Relaxed structures: Hf2SnSiO8

In Hf2SnSiO8, every Sn atom was replaced by Ge or Pb. Each began in the structure of Hf2SnSiO8, and the atoms and the lattice relaxed within its symmetry.

Hf2SnSiO8 (Cmm2), relaxed in HSE06 (VASP):
{"group": "Cmm2", "cell": {"a": 6.54, "b": 6.579, "c": 6.157}, "sites": [["Hf", "2a", 0, 0, 0.9875], ["Hf", "2b", 0, 0.5, 0.2483], ["O", "4d", 0.1837, 0.5, 0.9684], ["O", "4d", 0.1839, 0.5, 0.5269], ["O", "4e", 0, 0.1914, 0.2529], ["O", "4e", 0, 0.2213, 0.7531], ["Si", "2b", 0, 0.5, 0.7485], ["Sn", "2a", 0, 0, 0.5131]]}

Hf2GeSiO8 (Cmm2), relaxed in HSE06 (VASP):
{"group": "Cmm2", "cell": {"a": 6.409, "b": 6.448, "c": 6.021}, "sites": [["Ge", "2a", 0, 0, 0.5127], ["Hf", "2a", 0, 0, 0.9882], ["Hf", "2b", 0, 0.5, 0.2559], ["O", "4d", 0.182, 0.5, 0.9661], ["O", "4d", 0.1956, 0.5, 0.5257], ["O", "4e", 0, 0.1852, 0.272], ["O", "4e", 0, 0.2113, 0.7367], ["Si", "2b", 0, 0.5, 0.742]]}

Hf2PbSiO8 (Cmm2), relaxed in HSE06 (VASP):
{"group": "Cmm2", "cell": {"a": 6.617, "b": 6.652, "c": 6.232}, "sites": [["Hf", "2a", 0, 0, 0.9855], ["Hf", "2b", 0, 0.5, 0.2438], ["O", "4d", 0.1766, 0.5, 0.5271], ["O", "4d", 0.1847, 0.5, 0.9696], ["O", "4e", 0, 0.1945, 0.2421], ["O", "4e", 0, 0.2277, 0.7635], ["Pb", "2a", 0, 0, 0.5132], ["Si", "2b", 0, 0.5, 0.7529]]}

Hf2PbSiO8 (Cmm2), relaxed in r2SCAN (VASP):
{"group": "Cmm2", "cell": {"a": 6.632, "b": 6.67, "c": 6.253}, "sites": [["Hf", "2a", 0, 0, 0.9852], ["Hf", "2b", 0, 0.5, 0.243], ["O", "4d", 0.1755, 0.5, 0.5268], ["O", "4d", 0.1851, 0.5, 0.9698], ["O", "4e", 0, 0.1951, 0.2403], ["O", "4e", 0, 0.2292, 0.7656], ["Pb", "2a", 0, 0, 0.5131], ["Si", "2b", 0, 0.5, 0.7536]]}

Hf2GeSiO8 (Cmm2), held on the lattice of Hf2SnSiO8, relaxed in HSE06 (VASP):
{"group": "Cmm2", "cell": {"a": 6.54, "b": 6.579, "c": 6.157}, "sites": [["Ge", "2a", 0, 0, 0.511], ["Hf", "2a", 0, 0, 0.986], ["Hf", "2b", 0, 0.5, 0.2585], ["O", "4d", 0.1808, 0.5, 0.9665], ["O", "4d", 0.1917, 0.5, 0.5263], ["O", "4e", 0, 0.1844, 0.2711], ["O", "4e", 0, 0.2071, 0.7365], ["Si", "2b", 0, 0.5, 0.7437]]}

Hf2GeSiO8 (Cmm2), held on the lattice of Hf2SnSiO8, relaxed in PBEsol (VASP):
{"group": "Cmm2", "cell": {"a": 6.547, "b": 6.597, "c": 6.17}, "sites": [["Ge", "2a", 0, 0, 0.5108], ["Hf", "2a", 0, 0, 0.9869], ["Hf", "2b", 0, 0.5, 0.2567], ["O", "4d", 0.1815, 0.5, 0.9671], ["O", "4d", 0.1919, 0.5, 0.5247], ["O", "4e", 0, 0.185, 0.2699], ["O", "4e", 0, 0.2088, 0.7391], ["Si", "2b", 0, 0.5, 0.7439]]}

Hf2GeSiO8 (Cmm2), held on the lattice of Hf2SnSiO8, relaxed in r2SCAN (VASP):
{"group": "Cmm2", "cell": {"a": 6.546, "b": 6.588, "c": 6.171}, "sites": [["Ge", "2a", 0, 0, 0.5112], ["Hf", "2a", 0, 0, 0.9866], ["Hf", "2b", 0, 0.5, 0.2577], ["O", "4d", 0.1812, 0.5, 0.9665], ["O", "4d", 0.1921, 0.5, 0.5257], ["O", "4e", 0, 0.1849, 0.2705], ["O", "4e", 0, 0.2082, 0.7376], ["Si", "2b", 0, 0.5, 0.7439]]}
